Relaxed structures: NbC

Films of NbC with (11-20) faces were cut to different thicknesses. Each has the bulk's composition, and bare surfaces. The in-plane lattice was held at the bulk's, and all atoms relaxed.

NbC (P63/mmc), relaxed in PBEsol (VASP):
{"group": "P6_3/mmc", "cell": {"a": 3.122, "c": 10.674}, "sites": [["C", "2a", 0, 0, 0], ["C", "2d", "1/3", "2/3", 0.75], ["Nb", "4f", "1/3", "2/3", 0.1153]]}

The (11-20) surface of NbC (P63/mmc), 4.7 Å film, relaxed in PBEsol (VASP):
24
Lattice="10.6744 0 0 0 5.4076 0 0 0 16.1192" pbc="T T F"
C 0 2.704 6.504
C 5.337 2.704 6.504
Nb 6.534 0.952 6.628
Nb 9.478 0.952 6.628
Nb 1.197 4.455 6.628
Nb 4.141 4.455 6.628
C 2.669 0.57 6.673
C 8.006 4.837 6.673
C 0 0 8.06
C 5.337 0 8.06
Nb 1.277 1.747 8.06
Nb 4.06 1.747 8.06
C 8.006 1.813 8.06
C 2.669 3.595 8.06
Nb 6.615 3.66 8.06
Nb 9.397 3.66 8.06
C 2.669 0.57 9.446
C 8.006 4.837 9.446
Nb 6.534 0.952 9.491
Nb 9.478 0.952 9.491
Nb 1.197 4.455 9.491
Nb 4.141 4.455 9.491
C 0 2.704 9.615
C 5.337 2.704 9.615

The (11-20) surface of NbC (P63/mmc), 6.2 Å film, relaxed in PBEsol (VASP):
32
Lattice="10.6744 0 0 0 5.4076 0 0 0 17.6788" pbc="T T F"
C 0 2.704 6.527
C 5.337 2.704 6.527
C 2.669 0.621 6.697
Nb 6.602 0.973 6.685
Nb 9.409 0.973 6.685
Nb 1.265 4.435 6.685
Nb 4.072 4.435 6.685
C 8.006 4.786 6.697
C 0 0 8.038
C 5.337 0 8.038
Nb 1.258 1.74 7.977
Nb 4.079 1.74 7.977
C 8.006 1.872 7.979
C 2.669 3.535 7.979
Nb 6.595 3.668 7.977
Nb 9.417 3.668 7.977
C 0 2.704 9.64
C 5.337 2.704 9.64
C 2.669 0.832 9.7
Nb 6.595 0.964 9.701
Nb 9.417 0.964 9.701
Nb 1.258 4.444 9.701
Nb 4.079 4.444 9.701
C 8.006 4.576 9.7
Nb 1.265 1.731 10.994
Nb 4.072 1.731 10.994
C 8.006 2.083 10.982
C 2.669 3.325 10.982
Nb 6.602 3.677 10.994
Nb 9.409 3.677 10.994
C 0 0 11.151
C 5.337 0 11.151

The (11-20) surface of NbC (P63/mmc), 7.8 Å film, relaxed in PBEsol (VASP):
40
Lattice="10.6744 0 0 0 5.4076 0 0 0 19.2384" pbc="T T F"
C 0 2.704 6.522
C 5.337 2.704 6.522
C 2.669 0.607 6.7
Nb 6.578 0.961 6.661
Nb 9.434 0.961 6.661
Nb 1.241 4.446 6.661
Nb 4.096 4.446 6.661
C 8.006 4.801 6.7
C 0 0 8.032
C 5.337 0 8.032
Nb 1.259 1.752 8
Nb 4.078 1.752 8
C 8.006 1.828 8.017
C 2.669 3.579 8.017
Nb 6.596 3.656 8
Nb 9.416 3.656 8
C 2.669 0.888 9.619
Nb 6.549 0.91 9.619
Nb 9.463 0.91 9.619
C 0 2.704 9.619
C 5.337 2.704 9.619
Nb 1.211 4.498 9.619
Nb 4.126 4.498 9.619
C 8.006 4.52 9.619
C 0 0 11.206
C 5.337 0 11.206
Nb 1.259 1.752 11.238
Nb 4.078 1.752 11.238
C 8.006 1.828 11.221
C 2.669 3.579 11.221
Nb 6.596 3.656 11.238
Nb 9.416 3.656 11.238
C 2.669 0.607 12.538
C 8.006 4.801 12.538
Nb 6.578 0.961 12.578
Nb 9.434 0.961 12.578
Nb 1.241 4.446 12.578
Nb 4.096 4.446 12.578
C 0 2.704 12.716
C 5.337 2.704 12.716
